Relaxed structures: Ta3Nb2C5

A uniaxial stress strained Ta3Nb2C5 along [001]. Positive strain is tensile. Indices refer to the conventional cell of the ordered crystal (Cm). On the hexagonal axes of the simpler crystal in which Nb and Ta aren't told apart, [001] is of the type <10-11>. The atoms and the rest of the lattice relaxed, so that the only stress is the imposed one.

Ta3Nb2C5 (Cm), +0.5% uniaxial strain along [001], relaxed in PBEsol (VASP):
{"group": "Cm", "cell": {"a": 12.562, "b": 3.024, "c": 5.995, "beta": 94.21}, "sites": [["C", "2a", 0.0671, 0, 0.265], ["C", "2a", 0.1664, 0.5, 0.6669], ["C", "2a", 0.2664, 0, 0.0674], ["C", "2a", 0.3664, 0.5, 0.4649], ["C", "2a", 0.467, 0, 0.8688], ["Nb", "2a", 0.3001, 0, 0.7001], ["Nb", "2a", 0.4996, 0, 0.4992], ["Ta", "2a", 0.1001, 0, 0.8994], ["Ta", "2a", 0.2, 0.5, 0.3011], ["Ta", "2a", 0.4002, 0.5, 0.1004]]}

Ta3Nb2C5 (Cm), +1% uniaxial strain along [001], relaxed in PBEsol (VASP):
{"group": "Cm", "cell": {"a": 12.53, "b": 3.022, "c": 6.024, "beta": 94.39}, "sites": [["C", "2a", 0.033, 0.5, 0.1311], ["C", "2a", 0.1336, 0, 0.5351], ["C", "2a", 0.2336, 0.5, 0.9327], ["C", "2a", 0.3336, 0, 0.3332], ["C", "2a", 0.4329, 0.5, 0.7351], ["Nb", "2a", 0.0004, 0.5, 0.5008], ["Nb", "2a", 0.1999, 0.5, 0.2999], ["Ta", "2a", 0.0998, 0, 0.8994], ["Ta", "2a", 0.2999, 0, 0.6988], ["Ta", "2a", 0.3999, 0.5, 0.1006]]}

Ta3Nb2C5 (Cm), +1.5% uniaxial strain along [001], relaxed in PBEsol (VASP):
{"group": "Cm", "cell": {"a": 12.5, "b": 3.02, "c": 6.054, "beta": 94.56}, "sites": [["C", "2a", 0.033, 0.5, 0.1309], ["C", "2a", 0.1336, 0, 0.5352], ["C", "2a", 0.2337, 0.5, 0.9327], ["C", "2a", 0.3336, 0, 0.3332], ["C", "2a", 0.4329, 0.5, 0.7351], ["Nb", "2a", 0.0004, 0.5, 0.5009], ["Nb", "2a", 0.1998, 0.5, 0.2999], ["Ta", "2a", 0.0998, 0, 0.8993], ["Ta", "2a", 0.2999, 0, 0.6987], ["Ta", "2a", 0.3999, 0.5, 0.1006]]}

Ta3Nb2C5 (Cm), +1.5% uniaxial strain along [001], other dimensions held, relaxed in PBEsol (VASP):
{"group": "Cm", "cell": {"a": 12.594, "b": 3.026, "c": 6.054, "beta": 94.1}, "sites": [["C", "2a", 0.033, 0.5, 0.1311], ["C", "2a", 0.1338, 0, 0.5355], ["C", "2a", 0.2337, 0.5, 0.9328], ["C", "2a", 0.3337, 0, 0.3334], ["C", "2a", 0.433, 0.5, 0.7353], ["Nb", "2a", 0.0004, 0.5, 0.5007], ["Nb", "2a", 0.1998, 0.5, 0.2997], ["Ta", "2a", 0.0997, 0, 0.8992], ["Ta", "2a", 0.2999, 0, 0.6986], ["Ta", "2a", 0.3998, 0.5, 0.1004]]}
